Relaxed structures: Cs3H2F

In Cs3H2F, every Cs atom was replaced by Li, Na or K. Each began in the structure of Cs3H2F, and the atoms and the lattice relaxed within its symmetry.

Cs3H2F (P-3m1), relaxed in r2SCAN+D3(BJ)+SOC (our DFT code):
{"group": "P-3m1", "cell": {"a": 4.364, "c": 10.777}, "sites": [["Cs", "1a", 0, 0, 0], ["Cs", "2d", "1/3", "2/3", 0.3454], ["F", "1b", 0, 0, 0.5], ["H", "2d", "1/3", "2/3", 0.8274]]}

Cs3H2F (P-3m1), relaxed in vdW-DF-cx (SIESTA):
{"group": "P-3m1", "cell": {"a": 4.354, "c": 10.738}, "sites": [["Cs", "1a", 0, 0, 0], ["Cs", "2d", "1/3", "2/3", 0.3445], ["F", "1b", 0, 0, 0.5], ["H", "2d", "1/3", "2/3", 0.8277]]}

Li3H2F (P-3m1), relaxed in PBEsol (Quantum ESPRESSO):
{"group": "P-3m1", "cell": {"a": 2.824, "c": 6.953}, "sites": [["F", "1b", 0, 0, 0.5], ["H", "2d", "1/3", "2/3", 0.8356], ["Li", "1a", 0, 0, 0], ["Li", "2d", "1/3", "2/3", 0.3342]]}

Li3H2F (P-3m1), relaxed in r2SCAN+D3(BJ)+SOC (our DFT code):
{"group": "P-3m1", "cell": {"a": 2.794, "c": 6.884}, "sites": [["F", "1b", 0, 0, 0.5], ["H", "2d", "1/3", "2/3", 0.835], ["Li", "1a", 0, 0, 0], ["Li", "2d", "1/3", "2/3", 0.334]]}

Li3H2F (P-3m1), relaxed in vdW-DF-cx (SIESTA):
{"group": "P-3m1", "cell": {"a": 2.881, "c": 7.091}, "sites": [["F", "1b", 0, 0, 0.5], ["H", "2d", "1/3", "2/3", 0.8349], ["Li", "1a", 0, 0, 0], ["Li", "2d", "1/3", "2/3", 0.3332]]}

Na3H2F (P-3m1), relaxed in r2SCAN+D3(BJ)+SOC (our DFT code):
{"group": "P-3m1", "cell": {"a": 3.301, "c": 8.089}, "sites": [["F", "1b", 0, 0, 0.5], ["H", "2d", "1/3", "2/3", 0.8304], ["Na", "1a", 0, 0, 0], ["Na", "2d", "1/3", "2/3", 0.3385]]}

Na3H2F (P-3m1), relaxed in vdW-DF-cx (SIESTA):
{"group": "P-3m1", "cell": {"a": 3.398, "c": 8.327}, "sites": [["F", "1b", 0, 0, 0.5], ["H", "2d", "1/3", "2/3", 0.8309], ["Na", "1a", 0, 0, 0], ["Na", "2d", "1/3", "2/3", 0.3377]]}

K3H2F (P-3m1), relaxed in PBEsol (Quantum ESPRESSO):
{"group": "P-3m1", "cell": {"a": 3.86, "c": 9.475}, "sites": [["F", "1b", 0, 0, 0.5], ["H", "2d", "1/3", "2/3", 0.8282], ["K", "1a", 0, 0, 0], ["K", "2d", "1/3", "2/3", 0.3431]]}

K3H2F (P-3m1), relaxed in r2SCAN+D3(BJ)+SOC (our DFT code):
{"group": "P-3m1", "cell": {"a": 3.871, "c": 9.482}, "sites": [["F", "1b", 0, 0, 0.5], ["H", "2d", "1/3", "2/3", 0.8275], ["K", "1a", 0, 0, 0], ["K", "2d", "1/3", "2/3", 0.3442]]}

K3H2F (P-3m1), relaxed in vdW-DF-cx (SIESTA):
{"group": "P-3m1", "cell": {"a": 3.915, "c": 9.621}, "sites": [["F", "1b", 0, 0, 0.5], ["H", "2d", "1/3", "2/3", 0.828], ["K", "1a", 0, 0, 0], ["K", "2d", "1/3", "2/3", 0.3432]]}
